Relaxed structures: Pd2Au3In3

In Pd2Au3In3, every Au atom was replaced by Co, Ni or Cu. Each began in the structure of Pd2Au3In3, and the atoms and the lattice relaxed within its symmetry.

Pd2Au3In3 (P-62m), relaxed in r2SCAN (our DFT code):
{"group": "P-62m", "cell": {"a": 7.215, "c": 3.272}, "sites": [["Au", "3f", 0, 0.2262, 0], ["In", "3g", 0, 0.6051, 0.5], ["Pd", "2c", "1/3", "2/3", 0]]}

Pd2Au3In3 (P-62m), relaxed in PBEsol (our DFT code):
{"group": "P-62m", "cell": {"a": 7.167, "c": 3.238}, "sites": [["Au", "3f", 0, 0.2263, 0], ["In", "3g", 0, 0.6052, 0.5], ["Pd", "2c", "1/3", "2/3", 0]]}

Pd2Au3In3 (P-62m), relaxed in SOGGA11 (VASP):
{"group": "P-62m", "cell": {"a": 7.235, "c": 3.355}, "sites": [["Au", "3f", 0, 0.2255, 0], ["In", "3g", 0, 0.6079, 0.5], ["Pd", "2c", "1/3", "2/3", 0]]}

Pd2Au3In3 (P-62m), relaxed in HSE06 (our DFT code):
{"group": "P-62m", "cell": {"a": 7.262, "c": 3.225}, "sites": [["Au", "3f", 0, 0.2259, 0], ["In", "3g", 0, 0.602, 0.5], ["Pd", "2c", "1/3", "2/3", 0]]}

Pd2Co3In3 (P-62m), spin-polarized, unstable to distortion according to a learned potential, relaxed in r2SCAN (our DFT code):
{"group": "P-62m", "cell": {"a": 6.339, "c": 3.836}, "sites": [["Co", "3f", 0, 0.214, 0], ["In", "3g", 0, 0.6467, 0.5], ["Pd", "2c", "1/3", "2/3", 0]]}

Pd2Co3In3 (P-62m), spin-polarized, unstable to distortion according to a learned potential, relaxed in SOGGA11 (VASP):
{"group": "P-62m", "cell": {"a": 6.364, "c": 3.973}, "sites": [["Co", "3f", 0, 0.2148, 0], ["In", "3g", 0, 0.6488, 0.5], ["Pd", "2c", "1/3", "2/3", 0]]}

Pd2Ni3In3 (P-62m), unstable to distortion according to a learned potential, relaxed in r2SCAN (our DFT code):
{"group": "P-62m", "cell": {"a": 6.374, "c": 3.655}, "sites": [["In", "3g", 0, 0.656, 0.5], ["Ni", "3f", 0, 0.2179, 0], ["Pd", "2c", "1/3", "2/3", 0]]}

Pd2Ni3In3 (P-62m), unstable to distortion according to a learned potential, relaxed in SOGGA11 (VASP):
{"group": "P-62m", "cell": {"a": 6.526, "c": 3.743}, "sites": [["In", "3g", 0, 0.6474, 0.5], ["Ni", "3f", 0, 0.2219, 0], ["Pd", "2c", "1/3", "2/3", 0]]}

Pd2Cu3In3 (P-62m), unstable to distortion according to a learned potential, relaxed in r2SCAN (our DFT code):
{"group": "P-62m", "cell": {"a": 6.852, "c": 3.268}, "sites": [["Cu", "3f", 0, 0.2138, 0], ["In", "3g", 0, 0.6283, 0.5], ["Pd", "2c", "1/3", "2/3", 0]]}

Pd2Cu3In3 (P-62m), unstable to distortion according to a learned potential, relaxed in SOGGA11 (VASP):
{"group": "P-62m", "cell": {"a": 6.962, "c": 3.371}, "sites": [["Cu", "3f", 0, 0.2172, 0], ["In", "3g", 0, 0.6229, 0.5], ["Pd", "2c", "1/3", "2/3", 0]]}

Pd2Cu3In3 (P-62m), unstable to distortion according to a learned potential, relaxed in HSE06 (our DFT code):
{"group": "P-62m", "cell": {"a": 6.939, "c": 3.232}, "sites": [["Cu", "3f", 0, 0.2161, 0], ["In", "3g", 0, 0.6225, 0.5], ["Pd", "2c", "1/3", "2/3", 0]]}

Pd2Cu3In3 (P-62m), held on the lattice of Pd2Au3In3, relaxed in r2SCAN (our DFT code):
{"group": "P-62m", "cell": {"a": 7.215, "c": 3.271}, "sites": [["Cu", "3f", 0, 0.2056, 0], ["In", "3g", 0, 0.6244, 0.5], ["Pd", "2c", "1/3", "2/3", 0]]}

Pd2Cu3In3 (P-62m), held on the lattice of Pd2Au3In3, relaxed in PBEsol (our DFT code):
{"group": "P-62m", "cell": {"a": 7.167, "c": 3.238}, "sites": [["Cu", "3f", 0, 0.2083, 0], ["In", "3g", 0, 0.6238, 0.5], ["Pd", "2c", "1/3", "2/3", 0]]}

Pd2Cu3In3 (P-62m), held on the lattice of Pd2Au3In3, relaxed in SOGGA11 (VASP):
{"group": "P-62m", "cell": {"a": 7.235, "c": 3.355}, "sites": [["Cu", "3f", 0, 0.2126, 0], ["In", "3g", 0, 0.6205, 0.5], ["Pd", "2c", "1/3", "2/3", 0]]}
